Tetragonal ZrTiNi2Ge4 from first principles

The starting structure is a calculated one from the Open Quantum Materials Database.

Method
Our DFT code relaxed the cell in r2SCAN, with our DFT code's soft PAW datasets, plane waves to 500 eV, Gaussian smearing of 0.1 eV. A copy was also relaxed with the hybrid HSE06 (our DFT code), PBEsol (our DFT code) and the machine-learned potential MACE-MPA-0.

Computing times, on virtual CPUs of a shared AMD EPYC server
Method | k-points | One run
r2SCAN (our DFT code) | 11×11×5 | 78 s on 1 CPU
r2SCAN (GPAW) | 11×11×5 | not given
PBEsol (our DFT code) | 11×11×5 | 55 s on 1 CPU
SCAN+rVV10 (VASP) | 11×11×5 | not given
r2SCAN+rVV10 (our DFT code) | 11×11×5 | 43 s on 1 CPU
HSE06 (our DFT code) | 9×9×4 | 58 s on 6 CPUs
MACE-MPA-0 | n/a | under 1 s on 1 CPU
PBEsol+DMFT (w2dynamics) | 10×10×4 | not given
One run is the wall time to compute the 8-atom cell from scratch, at fixed geometry with those k-points, plus any analysis of its bands, orbitals and charges, which differs between methods. DMFT's k-points and times are for primitive cells, which can have fewer atoms, and one run covers its bands and all the iterations of its loop.

The properties listed below are for a state with no moment on Ni. HSE06 tends to make a metal's bands too wide and its moments too large, so a GGA is often nearer to measurement. The density of states is a broadened average over interpolated bands, and can be 20% or more from the value at the Fermi level itself.

Structure
The crystal is tetragonal (P4mm). Its primitive cell in fractional coordinates:
a, b, c = 3.746, 3.746, 8.734 Å; α, β, γ = 90°, 90°, 90°
Ti 0.5 0.5 0.4863
Ni 0.5 0 0.7313
Ni 0 0.5 0.7313
Ge 0 0 0.5664
Ge 0.5 0.5 0.8966
Ge 0.5 0 0.2526
Ge 0 0.5 0.2526
Zr 0 0 0.0005

Properties
Property | Method and value
Formation energy (eV/atom) | r2SCAN gives −0.514, HSE06 gives −0.534, PBEsol gives −0.594, MACE-MPA-0 gives −0.514
Volume per atom (Å³) | r2SCAN gives 15.32, HSE06 gives 15.21, PBEsol gives 14.99, MACE-MPA-0 gives 15.65
Bulk modulus (GPa) | MACE-MPA-0 gives 118
Density of states at E_F (states/eV per atom) | r2SCAN gives 0.66, HSE06 gives 0.43, PBEsol gives 0.69

It has no band gap in r2SCAN, and the states at the Fermi level are mainly Ni d and Ti d. It has none in HSE06 either. Dynamical mean-field theory (PBEsol+DMFT in w2dynamics; U = 8.5 eV and J = 0.93 eV on Ni d; U = 3.7 eV and J = 0.57 eV on Ti d) describes the paramagnet at 600 K. Such results depend on U and J. The paramagnet is a Fermi liquid. It has a mass enhancement of 1.2 and no large unscreened d moment.

Stability
At 0 K, MACE-MPA-0 finds no imaginary vibration in a supercell of 32 atoms.